Relaxed structures: TiVSnS6

In TiVSnS6, every V atom was replaced by Zr or Mo. Each began in the structure of TiVSnS6, and the atoms and the lattice relaxed within its symmetry.

TiVSnS6 (R3), relaxed in r2SCAN+rVV10 (VASP):
{"group": "R3", "cell": {"a": 6.087, "c": 17.051}, "sites": [["S", "9b", 0.0212, 0.3371, 0.2519], ["S", "9b", 0.0295, 0.6828, 0.4149], ["Sn", "3a", 0, 0, 0.0035], ["Ti", "3a", 0, 0, 0.3428], ["V", "3a", 0, 0, 0.6532]]}

TiVSnS6 (R3), relaxed in rev-vdW-DF2 (VASP):
{"group": "R3", "cell": {"a": 6.103, "c": 16.758}, "sites": [["S", "9b", 0.0031, 0.3588, 0.0835], ["S", "9b", 0.0142, 0.6465, 0.9163], ["Sn", "3a", 0, 0, 0.9961], ["Ti", "3a", 0, 0, 0.656], ["V", "3a", 0, 0, 0.3483]]}

TiVSnS6 (R3), relaxed in BEEF-vdW (VASP):
{"group": "R3", "cell": {"a": 6.172, "c": 18.424}, "sites": [["S", "9b", 0.0232, 0.3357, 0.2577], ["S", "9b", 0.0336, 0.6854, 0.409], ["Sn", "3a", 0, 0, 0.0038], ["Ti", "3a", 0, 0, 0.3456], ["V", "3a", 0, 0, 0.6505]]}

TiZrSnS6 (R3), relaxed in r2SCAN+rVV10 (VASP):
{"group": "R3", "cell": {"a": 6.23, "c": 17.602}, "sites": [["S", "9b", 0.0154, 0.6671, 0.0817], ["S", "9b", 0.0154, 0.3471, 0.9183], ["Sn", "3a", 0, 0, 0.0004], ["Ti", "3a", 0, 0, 0.3332], ["Zr", "3a", 0, 0, 0.6664]]}

TiZrSnS6 (R3), relaxed in BEEF-vdW (VASP):
{"group": "R3", "cell": {"a": 6.292, "c": 18.918}, "sites": [["S", "9b", 0.0003, 0.3143, 0.7431], ["S", "9b", 0.0131, 0.6692, 0.257], ["Sn", "3a", 0, 0, 0.0018], ["Ti", "3a", 0, 0, 0.6596], ["Zr", "3a", 0, 0, 0.3384]]}

TiMoSnS6 (R3), unstable to distortion according to a learned potential, relaxed in rev-vdW-DF2 (VASP):
{"group": "R3", "cell": {"a": 6.224, "c": 16.516}, "sites": [["Mo", "3a", 0, 0, 0.3454], ["S", "9b", 0.0001, 0.3591, 0.085], ["S", "9b", 0.0086, 0.6411, 0.9154], ["Sn", "3a", 0, 0, 0.9966], ["Ti", "3a", 0, 0, 0.6569]]}

TiMoSnS6 (R3), unstable to distortion according to a learned potential, relaxed in BEEF-vdW (VASP):
{"group": "R3", "cell": {"a": 6.298, "c": 18.203}, "sites": [["Mo", "3a", 0, 0, 0.6517], ["S", "9b", 0.0004, 0.3575, 0.9233], ["S", "9b", 0.0365, 0.6927, 0.4095], ["Sn", "3a", 0, 0, 0.0046], ["Ti", "3a", 0, 0, 0.3453]]}

TiZrSnS6 (R3), held on the lattice of TiVSnS6, relaxed in r2SCAN+rVV10 (VASP):
{"group": "R3", "cell": {"a": 6.087, "c": 17.053}, "sites": [["S", "9b", 0.0013, 0.3191, 0.7525], ["S", "9b", 0.0164, 0.6676, 0.2475], ["Sn", "3a", 0, 0, 0.9993], ["Ti", "3a", 0, 0, 0.6669], ["Zr", "3a", 0, 0, 0.3339]]}

TiZrSnS6 (R3), held on the lattice of TiVSnS6, relaxed in rev-vdW-DF2 (VASP):
{"group": "R3", "cell": {"a": 6.103, "c": 16.757}, "sites": [["S", "9b", 0.0017, 0.3177, 0.2453], ["S", "9b", 0.0036, 0.6857, 0.4214], ["Sn", "3a", 0, 0, 0.0005], ["Ti", "3a", 0, 0, 0.3334], ["Zr", "3a", 0, 0, 0.6661]]}

TiZrSnS6 (R3), held on the lattice of TiVSnS6, relaxed in BEEF-vdW (VASP):
{"group": "R3", "cell": {"a": 6.172, "c": 18.425}, "sites": [["S", "9b", 0.0013, 0.3189, 0.2535], ["S", "9b", 0.0018, 0.6845, 0.4132], ["Sn", "3a", 0, 0, 0.0006], ["Ti", "3a", 0, 0, 0.332], ["Zr", "3a", 0, 0, 0.6674]]}
